Relaxed structures: NiO2

In NiO2, one Ni atom in 9 was replaced by Na, Sc or Zr. All runs used one cell of 27 atoms, in which the atoms and the lattice relaxed.

Na substituting for Ni in NiO2 (P-3m1), 1 in 9, spin-polarized, relaxed in r2SCAN+D3(BJ) (doubtful):
{"group": "R-3m", "cell": {"a": 8.47, "c": 12.196}, "sites": [["Na", "3a", 0, 0, 0], ["Ni", "6c", 0, 0, 0.3341], ["Ni", "18f", 0, 0.3371, 0], ["O", "18h", 0.0803, 0.5401, 0.5856], ["O", "18h", 0.1097, 0.2194, 0.2578], ["O", "18h", 0.1104, 0.2208, 0.5902]]}

Na substituting for Ni in NiO2 (P-3m1), 1 in 9, spin-polarized, relaxed in rVV10:
{"group": "R-3m", "cell": {"a": 8.669, "c": 12.236}, "sites": [["Na", "3a", 0, 0, 0], ["Ni", "6c", 0, 0, 0.3347], ["Ni", "18f", 0, 0.3365, 0], ["O", "18h", 0.08, 0.54, 0.5855], ["O", "18h", 0.1094, 0.2188, 0.2574], ["O", "18h", 0.1106, 0.2212, 0.5888]]}

Sc substituting for Ni in NiO2 (P-3m1), 1 in 9, spin-polarized, relaxed in r2SCAN+D3(BJ) (doubtful):
{"group": "R-3m", "cell": {"a": 8.446, "c": 13.091}, "sites": [["Ni", "6c", 0, 0, 0.3339], ["Ni", "18f", 0, 0.3368, 0], ["O", "18h", 0.087, 0.5435, 0.5922], ["O", "18h", 0.1099, 0.2199, 0.2626], ["O", "18h", 0.1104, 0.2208, 0.5948], ["Sc", "3a", 0, 0, 0]]}

Sc substituting for Ni in NiO2 (P-3m1), 1 in 9, spin-polarized, relaxed in rVV10 (doubtful):
{"group": "R-3m", "cell": {"a": 8.643, "c": 12.897}, "sites": [["Ni", "6c", 0, 0, 0.3343], ["Ni", "18f", 0, 0.3364, 0], ["O", "18h", 0.0884, 0.5442, 0.5905], ["O", "18h", 0.1099, 0.2197, 0.2609], ["O", "18h", 0.1105, 0.2209, 0.5925], ["Sc", "3a", 0, 0, 0]]}

Zr substituting for Ni in NiO2 (P-3m1), 1 in 9, relaxed in r2SCAN+D3(BJ) (doubtful):
{"group": "R-3m", "cell": {"a": 8.476, "c": 13.507}, "sites": [["Ni", "6c", 0, 0, 0.3332], ["Ni", "18f", 0, 0.3389, 0], ["O", "18h", 0.0854, 0.5427, 0.5935], ["O", "18h", 0.1097, 0.2195, 0.5975], ["O", "18h", 0.1102, 0.2204, 0.2642], ["Zr", "3a", 0, 0, 0]]}

Zr substituting for Ni in NiO2 (P-3m1), 1 in 9, relaxed in rVV10:
{"group": "R-3m", "cell": {"a": 8.672, "c": 13.233}, "sites": [["Ni", "6c", 0, 0, 0.3335], ["Ni", "18f", 0, 0.3385, 0], ["O", "18h", 0.0873, 0.5436, 0.5914], ["O", "18h", 0.1098, 0.2196, 0.595], ["O", "18h", 0.1101, 0.2202, 0.262], ["Zr", "3a", 0, 0, 0]]}
